Relaxed structures: Ta2C

Shear strain was applied to Ta2C between [11-20] and [1-100]. The strain is the decrease of the right angle between them, in hundredths of a radian. Only the atoms relaxed in the strained cells.

Ta2C (P-3m1), +1.2% shear strain between [11-20] and [1-100], relaxed in r2SCAN (our DFT code):
{"group": "P-1", "cell": {"a": 3.095, "b": 3.111, "c": 4.942, "alpha": 90.0, "beta": 90.0, "gamma": 119.48}, "sites": [["C", "1a", 0, 0, 0], ["Ta", "2i", 0.3334, 0.6666, 0.7467]]}

Ta2C (P-3m1), +1.2% shear strain between [11-20] and [1-100], relaxed in PBEsol (our DFT code):
{"group": "P-1", "cell": {"a": 3.079, "b": 3.096, "c": 4.921, "alpha": 90.0, "beta": 90.0, "gamma": 119.48}, "sites": [["C", "1a", 0, 0, 0], ["Ta", "2i", 0.3334, 0.6664, 0.7471]]}

Ta2C (P-3m1), +1.2% shear strain between [11-20] and [1-100], relaxed in OFR2 (VASP):
{"group": "P-1", "cell": {"a": 3.089, "b": 3.106, "c": 4.929, "alpha": 90.0, "beta": 90.0, "gamma": 119.48}, "sites": [["C", "1a", 0, 0, 0], ["Ta", "2i", 0.3334, 0.6665, 0.7453]]}

Ta2C (P-3m1), +1.2% shear strain between [11-20] and [1-100], relaxed in HSE06 (our DFT code):
{"group": "P-1", "cell": {"a": 3.088, "b": 3.104, "c": 4.937, "alpha": 90.0, "beta": 90.0, "gamma": 119.48}, "sites": [["C", "1a", 0, 0, 0], ["Ta", "2i", 0.3334, 0.6668, 0.7476]]}

Ta2C (P-3m1), +2.4% shear strain between [11-20] and [1-100], relaxed in r2SCAN (our DFT code):
{"group": "P-1", "cell": {"a": 3.079, "b": 3.111, "c": 4.942, "alpha": 90.0, "beta": 90.0, "gamma": 118.97}, "sites": [["C", "1a", 0, 0, 0], ["Ta", "2i", 0.3335, 0.6668, 0.7467]]}

Ta2C (P-3m1), +2.4% shear strain between [11-20] and [1-100], relaxed in PBEsol (our DFT code):
{"group": "P-1", "cell": {"a": 3.063, "b": 3.096, "c": 4.921, "alpha": 90.0, "beta": 90.0, "gamma": 118.97}, "sites": [["C", "1a", 0, 0, 0], ["Ta", "2i", 0.3334, 0.6661, 0.7471]]}

Ta2C (P-3m1), +2.4% shear strain between [11-20] and [1-100], relaxed in OFR2 (VASP):
{"group": "P-1", "cell": {"a": 3.073, "b": 3.106, "c": 4.929, "alpha": 90.0, "beta": 90.0, "gamma": 118.97}, "sites": [["C", "1a", 0, 0, 0], ["Ta", "2i", 0.3334, 0.6665, 0.7453]]}

Ta2C (P-3m1), +2.4% shear strain between [11-20] and [1-100], relaxed in HSE06 (our DFT code):
{"group": "P-1", "cell": {"a": 3.072, "b": 3.105, "c": 4.937, "alpha": 90.0, "beta": 90.0, "gamma": 118.97}, "sites": [["C", "1a", 0, 0, 0], ["Ta", "2i", 0.3335, 0.6669, 0.7476]]}

Ta2C (P-3m1), +3.6% shear strain between [11-20] and [1-100], relaxed in r2SCAN (our DFT code):
{"group": "P-1", "cell": {"a": 3.063, "b": 3.111, "c": 4.942, "alpha": 90.0, "beta": 90.0, "gamma": 118.44}, "sites": [["C", "1a", 0, 0, 0], ["Ta", "2i", 0.3336, 0.6669, 0.7466]]}

Ta2C (P-3m1), +3.6% shear strain between [11-20] and [1-100], relaxed in PBEsol (our DFT code):
{"group": "P-1", "cell": {"a": 3.047, "b": 3.096, "c": 4.921, "alpha": 90.0, "beta": 90.0, "gamma": 118.44}, "sites": [["C", "1a", 0, 0, 0], ["Ta", "2i", 0.3335, 0.6659, 0.7471]]}

Ta2C (P-3m1), +3.6% shear strain between [11-20] and [1-100], relaxed in OFR2 (VASP):
{"group": "P-1", "cell": {"a": 3.057, "b": 3.106, "c": 4.929, "alpha": 90.0, "beta": 90.0, "gamma": 118.44}, "sites": [["C", "1a", 0, 0, 0], ["Ta", "2i", 0.3336, 0.6665, 0.7452]]}

Ta2C (P-3m1), +3.6% shear strain between [11-20] and [1-100], relaxed in HSE06 (our DFT code):
{"group": "P-1", "cell": {"a": 3.056, "b": 3.105, "c": 4.937, "alpha": 90.0, "beta": 90.0, "gamma": 118.44}, "sites": [["C", "1a", 0, 0, 0], ["Ta", "2i", 0.3337, 0.6671, 0.7475]]}

Ta2C (P-3m1), +3.6% shear strain between [11-20] and [1-100], relaxed in HISS (our DFT code):
{"group": "P-1", "cell": {"a": 3.046, "b": 3.095, "c": 4.927, "alpha": 90.0, "beta": 90.0, "gamma": 118.44}, "sites": [["C", "1a", 0, 0, 0], ["Ta", "2i", 0.3336, 0.6674, 0.7475]]}
